Relaxed structures: In4PbSi

In In4PbSi, every In atom was replaced by Mg, Al or Ga. Each began in the structure of In4PbSi, and the atoms and the lattice relaxed within its symmetry.

Mg4PbSi (R3m), held on the lattice of In4PbSi, relaxed in PBEsol (VASP):
{"group": "R3m", "cell": {"a": 4.383, "c": 28.823}, "sites": [["Mg", "3a", 0, 0, 0.2142], ["Mg", "3a", 0, 0, 0.3596], ["Mg", "3a", 0, 0, 0.6134], ["Mg", "3a", 0, 0, 0.8138], ["Pb", "3a", 0, 0, 0.0883], ["Si", "3a", 0, 0, 0.9106]]}
